Relaxed structures: BaSeI

In BaSeI, every I atom was replaced by Cl or Br. Each began in the structure of BaSeI, and the atoms and the lattice relaxed within its symmetry.

BaSeCl (Immm), relaxed in r2SCAN:
{"group": "Immm", "cell": {"a": 4.627, "b": 5.828, "c": 15.198}, "sites": [["Ba", "4i", 0, 0, 0.3602], ["Cl", "4j", 0, 0.5, 0.279], ["Se", "4g", 0, 0.2936, 0]]}

BaSeBr (Immm), held on the lattice of BaSeI, relaxed in r2SCAN:
{"group": "Immm", "cell": {"a": 4.676, "b": 6.824, "c": 15.664}, "sites": [["Ba", "4i", 0, 0, 0.3612], ["Br", "4j", 0, 0.5, 0.2867], ["Se", "4g", 0, 0.3242, 0]]}

BaSeBr (Immm), held on the lattice of BaSeI, relaxed in PBEsol:
{"group": "Immm", "cell": {"a": 4.587, "b": 6.71, "c": 15.294}, "sites": [["Ba", "4i", 0, 0, 0.3605], ["Br", "4j", 0, 0.5, 0.2891], ["Se", "4g", 0, 0.3219, 0]]}
